Relaxed structures: WCo3

In WCo3, one Co atom in 24 (site 3 of 3) was replaced by Cu or Ru. All runs used one cell of 32 atoms, in which the atoms and the lattice relaxed.

Cu substituting for Co (site 3 of 3) in WCo3 (I4/mmm), 1 in 24, spin-polarized, relaxed in PBEsol:
32
Lattice="-7.1313 -0.0003 0.0001 0.0003 7.1313 -0.0001 1.783 1.783 -7.0821" pbc="T T T"
Co -3.565 1.785 -7.08
Co -5.346 3.566 -7.08
Co -1.785 3.568 -7.079
Co -3.563 5.346 -7.079
Co -3.566 3.565 -5.355
Co 0 3.565 -5.36
Co -3.566 7.131 -5.36
Co 0 7.131 -5.377
W -5.349 1.782 -5.286
W -1.782 1.782 -5.281
W -5.349 5.349 -5.281
W -1.782 5.349 -5.261
Co -3.571 1.783 -3.541
Co 0.006 1.782 -3.541
Co -1.783 3.545 -3.541
Co -5.348 3.56 -3.541
Co -3.586 5.348 -3.541
Co 0.021 5.35 -3.541
Co -5.349 7.137 -3.541
Co -1.781 7.152 -3.541
W -3.592 3.539 -1.801
W 0.027 3.539 -1.799
W -3.592 7.158 -1.799
W 0.028 7.159 -1.801
Co -5.348 1.783 -1.725
Co -1.783 1.783 -1.724
Co -5.348 5.348 -1.724
Cu -1.783 5.348 -1.735
Co -1.783 0.01 -0.001
Co -1.785 3.555 0
Co -7.121 5.348 -0.001
Co -3.576 5.346 0

Cu substituting for Co (site 3 of 3) in WCo3 (I4/mmm), 1 in 24, spin-polarized, relaxed in r2SCAN (doubtful):
32
Lattice="-7.199 0.0002 0.0001 -0.0002 7.199 -0.0001 1.7998 1.7998 -7.0804" pbc="T T T"
Co -3.597 1.808 -7.076
Co -5.391 3.602 -7.076
Co -1.807 3.602 -7.074
Co -3.597 5.392 -7.074
Co 0 3.599 -5.354
Co -3.6 7.199 -5.354
Co 0.002 7.201 -5.368
W -5.403 1.797 -5.306
W -1.797 1.796 -5.279
Co -3.599 3.6 -5.335
W -5.404 5.403 -5.279
W -1.796 5.403 -5.267
Co -3.609 1.8 -3.547
Co 0.008 1.8 -3.543
Co -5.399 3.591 -3.547
Co -1.801 3.578 -3.535
Co -3.622 5.398 -3.535
Co 0.019 5.398 -3.532
Co -5.4 7.207 -3.543
Co -1.801 7.218 -3.532
W -3.628 3.572 -1.787
W 0.027 3.572 -1.79
W -3.628 7.227 -1.79
W 0.028 7.227 -1.79
Co -5.399 1.801 -1.732
Co -1.8 1.801 -1.744
Co -5.398 5.399 -1.744
Cu -1.801 5.399 -1.731
Co -1.802 0.017 -0.007
Co -1.801 3.584 -0.005
Co -7.182 5.398 -0.007
Co -3.615 5.398 -0.005

Ru substituting for Co (site 3 of 3) in WCo3 (I4/mmm), 1 in 24, spin-polarized, relaxed in PBEsol:
32
Lattice="-7.1228 -0.0003 -0.0001 0.0003 7.1228 0.0001 1.7807 1.7807 -7.1466" pbc="T T T"
Co -3.563 1.78 -7.138
Co 0.002 1.807 -7.127
Co -5.343 3.56 -7.138
Co -1.78 3.562 -7.137
Co -3.561 5.343 -7.137
Co -0.001 5.316 -7.126
Co -5.315 7.124 -7.127
Co -1.807 7.122 -7.126
Co -3.56 3.563 -5.412
Co -0.001 3.563 -5.395
Co -3.56 7.121 -5.395
Co -0.001 7.121 -5.408
W -5.344 1.778 -5.327
W -1.779 1.778 -5.342
W -5.344 5.344 -5.342
W -1.778 5.344 -5.326
Co -3.559 1.781 -3.581
Co -0.002 1.78 -3.582
Co -1.781 3.549 -3.592
Co -5.342 3.564 -3.581
Co -3.573 5.341 -3.592
Co 0.012 5.344 -3.593
Co -5.343 7.12 -3.582
Co -1.779 7.135 -3.593
W -3.59 3.533 -1.821
W 0.029 3.532 -1.818
W -3.59 7.152 -1.818
W 0.029 7.152 -1.819
Co -5.342 1.781 -1.733
Co -1.781 1.781 -1.738
Co -5.342 5.341 -1.738
Ru -1.781 5.342 -1.747

Ru substituting for Co (site 3 of 3) in WCo3 (I4/mmm), 1 in 24, spin-polarized, relaxed in r2SCAN (doubtful):
32
Lattice="-7.2004 -0.0005 -0.0001 0.0005 7.2004 0.0001 1.8001 1.8001 -7.135" pbc="T T T"
Co -3.601 1.804 -7.132
Co 0.002 1.826 -7.107
Co -5.396 3.599 -7.132
Co -1.804 3.603 -7.13
Co -3.597 5.396 -7.13
Co -0.003 5.374 -7.105
Co -5.374 7.202 -7.107
Co -1.825 7.197 -7.105
Co -3.6 3.6 -5.382
Co 0 3.601 -5.367
Co -3.599 7.2 -5.367
Co 0 7.2 -5.372
W -5.398 1.802 -5.337
W -1.802 1.802 -5.343
W -5.398 5.398 -5.343
W -1.802 5.398 -5.327
Co -3.606 1.801 -3.572
Co 0.005 1.8 -3.578
Co -5.399 3.594 -3.572
Co -1.801 3.576 -3.59
Co -3.624 5.399 -3.59
Co 0.023 5.401 -3.596
Co -5.4 7.205 -3.578
Co -1.799 7.223 -3.596
Co -5.4 1.799 -1.753
Co -1.799 1.8 -1.758
W -3.619 3.581 -1.803
W 0.019 3.581 -1.804
Co -5.4 5.401 -1.758
Ru -1.799 5.401 -1.751
W -3.619 7.219 -1.804
W 0.02 7.22 -1.807
